Relaxed structures: WB2

One point defect at a time was put into WB2: B vacancy (site 1 of 3); B vacancy (site 2 of 3); B vacancy (site 3 of 3). The perfect cell has 48 atoms. Its lattice was held, and the atoms relaxed.

A neutral B vacancy (site 2 of 3) in WB2 (P63/mmc), 48-atom cell, relaxed in r2SCAN (VASP):
{"group": "P-6m2", "cell": {"a": 6.025, "c": 13.978}, "sites": [["B", "1b", 0, 0, 0.5], ["B", "1c", "1/3", "2/3", 0], ["B", "1f", "2/3", "1/3", 0.5], ["B", "2h", "1/3", "2/3", 0.224], ["B", "2i", "2/3", "1/3", 0.272], ["B", "3j", 0.3229, 0.1615, 0], ["B", "3j", 0.5011, 0.0022, 0], ["B", "3k", 0.0003, 0.5002, 0.5], ["B", "3k", 0.1668, 0.3337, 0.5], ["B", "6n", 0.1666, 0.3332, 0.2713], ["B", "6n", 0.3322, 0.1661, 0.2255], ["W", "2h", "1/3", "2/3", 0.3852], ["W", "2i", "2/3", "1/3", 0.1129], ["W", "6n", 0.1642, 0.3284, 0.1123], ["W", "6n", 0.3328, 0.1664, 0.3854]]}

A neutral B vacancy (site 3 of 3) in WB2 (P63/mmc), 48-atom cell, relaxed in r2SCAN (VASP):
{"group": "P-6m2", "cell": {"a": 6.025, "c": 13.978}, "sites": [["B", "1d", "1/3", "2/3", 0.5], ["B", "1e", "2/3", "1/3", 0], ["B", "1f", "2/3", "1/3", 0.5], ["B", "2g", 0, 0, 0.2251], ["B", "2h", "1/3", "2/3", 0.272], ["B", "3j", 0.0028, 0.5014, 0], ["B", "3j", 0.1587, 0.3174, 0], ["B", "3k", 0.1667, 0.3334, 0.5], ["B", "3k", 0.3331, 0.1666, 0.5], ["B", "6n", 0.0001, 0.5, 0.2258], ["B", "6n", 0.3329, 0.1665, 0.2717], ["W", "2g", 0, 0, 0.3851], ["W", "2h", "1/3", "2/3", 0.1136], ["W", "6n", 0.0002, 0.5001, 0.3851], ["W", "6n", 0.3295, 0.1648, 0.112]]}
